Crystal record: RbS2VO7 (P1)

The starting structure is that of RbFeSe2O7 (R-3m), with Fe replaced by V, and Se replaced by S.

Method
VASP relaxed the atoms and the lattice in PBE+U, with PBE PAW potentials (O, S, V_pv, Rb_sv), a 520 eV cutoff, Gaussian smearing of 0.05 eV, U = 3.25 eV on V d and 5×5×5 k-points along the computed cell's own vectors. r2SCAN was run once at that geometry, with no U, from the same starting spins. The spins are collinear and spin–orbit coupling is left out, so no moment has an orbital part. An atom's moment is the part within a sphere round it, so the atoms' moments needn't add up to the cell's. In a test, such moments on V to Ni lay typically 0.2 to 0.4 μB from measured ordered moments. In a test, a search of spin orders like the one below ended with antiparallel spins for three in four known antiferromagnets, and with parallel ones for seven in eight ferromagnets.

Computing times, on virtual CPUs of a shared server
Method | k-points | Work | Runs | Total CPU time
PBE+U (VASP) | 5×5×5 | 1 cell of 22 atoms, relaxed | 21 | 46 h
r2SCAN (VASP) | 5×5×5 | 1 cell of 22 atoms, fixed geometry | 1 | 5.2 h
A total includes any relaxation, mostly from another method's geometry, and further runs for band edges, spin states, other properties or references, whose cells and meshes can differ.

The relaxed crystal lies within 0.1 Å of the higher symmetry C2. In a test of crystals so near a higher symmetry, about one in twenty had stopped over 1 meV per atom short of its minimum. The PBE+U formation energy is against the pure elements, each relaxed by the same method but with no U on V. It includes the fitted corrections of Wang et al. (2021) that the Materials Project uses: −0.687 eV for each O and −1.700 eV for each V. In a test on known compounds, such values lay typically 0.05 eV per atom from measured enthalpies, and over 0.18 in one case of ten. It doesn't show whether the crystal is stable against other compounds.

Structure
The crystal is triclinic (P1). Its 22-atom cell in fractional coordinates:
a, b, c = 5.256, 5.254, 14.78 Å; α, β, γ = 100.19°, 90.11°, 119.7°
O 0.2836 0.0223 0.8067
O 0.9564 0.4362 0.3704
O 0.0625 0.5853 0.6304
O 0.524 0.5885 0.6302
O 0.4921 0.4355 0.3689
O 0.2247 0.4847 0.1954
O 0.065 0.1232 0.6326
O 0.3707 0.7238 0.0644
O 0.7339 0.4711 0.7894
O 0.2276 0.9508 0.1956
O 0.7512 0.0281 0.8064
O 0.9578 0.8975 0.3706
O 0.658 0.3099 0.9361
O 0.6894 0.9523 0.2086
S 0.6084 0.2123 0.8358
S 0.783 0.5581 0.323
S 0.3809 0.7782 0.1648
S 0.2326 0.4605 0.678
V 0.9061 0.8077 0.7148
V 0.0956 0.196 0.2864
Rb 0.0063 0.0085 0.0009
Rb 0.5057 0.0071 0.5008

Spin moments in μB, in the same order of atoms:
PBE+U: 0.00 −0.02 −0.02 −0.01 0.00 0.00 0.00 0.00 0.01 0.00 0.00 −0.01 0.00 0.01 0.00 0.01 0.00 0.01 1.90 1.90 0.00 0.00
r2SCAN: 0.00 −0.02 −0.02 −0.01 0.00 0.00 0.00 0.00 0.01 0.00 0.00 −0.01 0.00 0.01 0.00 0.01 0.00 0.01 1.86 1.86 0.00 0.00

Results
Net spin moment of the 22-atom cell: PBE+U gives 4.00 μB, r2SCAN gives 4.00 μB
Formation energy: PBE+U gives −2.119 eV/atom
Volume: PBE+U gives 15.77 Å³ per atom

In PBE+U the state given has parallel spins, and a gap at the computed k-points. Its spins started with sizes of 3 μB on V. The crystal was first relaxed from a start with parallel spins, and one other pattern of signs was then tried at that geometry. The first state was taken further. The other had antiparallel spins that cancel, and lay within 1 meV per atom of V of it, above or below. So small a difference leaves the true order open. While the symmetry was kept, the lowest of these states had partly filled d levels and no gap. So it was relaxed again with no symmetry, which lets the d orbitals fill otherwise. That lowered it by 41 meV per atom, and gave the structure and values here. The orders weren't compared again. Any distortions of under 0.02 Å were then averaged out. The crystal started in the space group R-3m and ended in P1. That change may belong to this one state at 0 K, and need not be seen in a sample.